Relaxed structures: InGa2AlO6

Biaxial strain was applied to InGa2AlO6 in the (010) plane. Positive strain is tensile. Indices refer to the conventional cell of the ordered crystal (Cm). The atoms and the rest of the lattice relaxed, so that the only stress is the imposed one.

InGa2AlO6 (Cm), -1% biaxial strain in the (010) plane, relaxed in PBE (VASP):
{"group": "Cm", "cell": {"a": 12.611, "b": 3.158, "c": 5.902, "beta": 102.75}, "sites": [["Al", "2a", 0.0859, 0, 0.7902], ["Ga", "2a", 0.3477, 0, 0.6923], ["Ga", "2a", 0.4047, 0.5, 0.2014], ["In", "2a", 0.1558, 0.5, 0.3174], ["O", "2a", 0.012, 0.5, 0.7455], ["O", "2a", 0.161, 0, 0.0801], ["O", "2a", 0.1745, 0, 0.5873], ["O", "2a", 0.3331, 0.5, 0.4492], ["O", "2a", 0.3423, 0.5, 0.8875], ["O", "2a", 0.483, 0, 0.2492]]}

InGa2AlO6 (Cm), +1% biaxial strain in the (010) plane, relaxed in PBE (VASP):
{"group": "Cm", "cell": {"a": 12.866, "b": 3.122, "c": 6.022, "beta": 102.75}, "sites": [["Al", "2a", 0.0872, 0, 0.7916], ["Ga", "2a", 0.3496, 0, 0.6904], ["Ga", "2a", 0.4037, 0.5, 0.2003], ["In", "2a", 0.1548, 0.5, 0.3201], ["O", "2a", 0.0124, 0.5, 0.7443], ["O", "2a", 0.1585, 0, 0.0803], ["O", "2a", 0.1742, 0, 0.5893], ["O", "2a", 0.3318, 0.5, 0.4463], ["O", "2a", 0.3447, 0.5, 0.887], ["O", "2a", 0.483, 0, 0.2504]]}

InGa2AlO6 (Cm), +2% biaxial strain in the (010) plane, relaxed in PBE (VASP):
{"group": "Cm", "cell": {"a": 12.993, "b": 3.105, "c": 6.081, "beta": 102.75}, "sites": [["Al", "2a", 0.0877, 0, 0.7922], ["Ga", "2a", 0.3509, 0, 0.6897], ["Ga", "2a", 0.4034, 0.5, 0.1997], ["In", "2a", 0.1544, 0.5, 0.3213], ["O", "2a", 0.0127, 0.5, 0.7441], ["O", "2a", 0.1573, 0, 0.0804], ["O", "2a", 0.1736, 0, 0.5897], ["O", "2a", 0.3314, 0.5, 0.4453], ["O", "2a", 0.3458, 0.5, 0.8867], ["O", "2a", 0.4828, 0, 0.2508]]}

InGa2AlO6 (Cm), +2% biaxial strain in the (010) plane, other dimensions held, relaxed in PBE (VASP):
{"group": "Cm", "cell": {"a": 12.993, "b": 3.139, "c": 6.081, "beta": 102.75}, "sites": [["Al", "2a", 0.4127, 0.5, 0.2078], ["Ga", "2a", 0.096, 0, 0.8002], ["Ga", "2a", 0.1489, 0.5, 0.3101], ["In", "2a", 0.3456, 0, 0.6784], ["O", "2a", 0.0177, 0.5, 0.7495], ["O", "2a", 0.1533, 0, 0.1139], ["O", "2a", 0.1685, 0, 0.5551], ["O", "2a", 0.3264, 0.5, 0.4104], ["O", "2a", 0.344, 0.5, 0.9185], ["O", "2a", 0.4868, 0, 0.2561]]}
